Crystal record: Hf2Zr2Si3GeO16 (P-4m2)

This crystal was derived from HfZrSi2O8 (I-4m2; itself made from HfSiO4 by substitution) by replacing 25% of the Si by Ge in an ordered pattern.

How was it computed?
PBEsol: plane-wave DFT (VASP), gave the structure
SevenNet-0: machine-learned potential, relaxed for itself

Computing times, on virtual CPUs of a shared server
Method | k-points | One run
PBEsol (VASP) | 3×3×3 | 3.7 min on 2 CPUs
SevenNet-0 | n/a | 1.1 s on 1 CPU
One run is the wall time to compute the 24-atom cell from scratch, at fixed geometry with those k-points, plus any analysis of its bands, orbitals and charges, which differs between methods.

Where are the atoms?
data_Hf2Zr2Si3GeO16
_symmetry_space_group_name_H-M 'P-4m2'
_symmetry_Int_Tables_number 115
_cell_length_a 6.614
_cell_length_b 6.614
_cell_length_c 6.043
_cell_angle_alpha 90
_cell_angle_beta 90
_cell_angle_gamma 90
loop_
_atom_site_label
_atom_site_fract_x
_atom_site_fract_y
_atom_site_fract_z
O1 0.5 0.1832 0.4263
O2 0.3166 0 0.0627
O3 0.3087 0.5 0.1968
O4 0 0.1851 0.3203
Ge1 0.5 0.5 0
Si1 0 0 0.5
Si2 0.5 0 0.2444
Zr1 0 0 0
Zr2 0.5 0.5 0.5
Hf1 0 0.5 0.2592

Hf has 8 O at 2.08 to 2.29 Å; Zr has 8 O at 2.13 to 2.29 Å; Si has 4 O at 1.64 Å.

What does the calculation predict?
Property | PBEsol | SevenNet-0
Band gap (eV) | 4.71 | n/a
Formation energy (eV/atom) | −3.136 | −3.019
Volume per atom (Å³) | 11.01 | 11.38
Bulk modulus (GPa) | n/a | 204
Harmonic-mean electron mass (m_e) | 1.481 | n/a

In PBEsol the gap is indirect; the valence edge is mainly O p; the conduction edge is mainly Zr d.

What is known of its stability?
At 0 K, SevenNet-0 finds no imaginary vibration at the zone centre. Its PBEsol energy of mixing from HfZrSi2O8 and HfZrGe2O8 in the I-4m2 structure is +5 meV/atom.